Crystal record: Sn2Zn2SeTe3 (Cm)

This crystal was derived from Sn2Ge2SeTe3 (Cm; itself made from GeTe by substitution) by replacing Ge by Zn.

Structure relaxed by PBEsol in the program VASP. Relaxed separately: the machine-learned potential PET-MAD-S 1.6.

Computing times, on virtual CPUs of a shared Intel Xeon server
Method | k-points | One run
PBEsol (VASP) | 9×9×5 | 3.1 min on 4 CPUs
PET-MAD-S 1.6 | n/a | under 1 s on 1 CPU
One run is the wall time to compute the 8-atom cell from scratch, at fixed geometry with those k-points, plus any analysis of its bands, orbitals and charges, which differs between methods.

A machine-learned potential finds that this structure, once disturbed, distorts and gains at least 69 meV per atom.

Property | PBEsol | PET-MAD-S 1.6
Formation energy (eV/atom) | −0.262 | −0.322
Volume per atom (Å³) | 26.47 | 27.83

It has no band gap in PBEsol.

At 0 K, PET-MAD-S 1.6 finds it unstable, with imaginary vibration at the zone centre (down to 65i cm⁻¹).

The crystal is monoclinic (Cm). Its primitive cell in extended XYZ format, in Å:
8
Lattice="-2.0432 -0.8962 6.8422 2.0432 -0.8962 6.8422 0 7.5372 0.2764" pbc="T T T"
Zn 0 0.217 0.33
Zn 0 5.419 3.792
Se 0 2.295 1.719
Sn 0 2.779 7.003
Sn 0 0.445 10.349
Te 0 3.01 11.819
Te 0 -0.129 5.35
Te 0 5.241 8.757

Sn has 2 Se at 2.88 to 2.92 and 4 Te at 2.96 to 3.34 Å.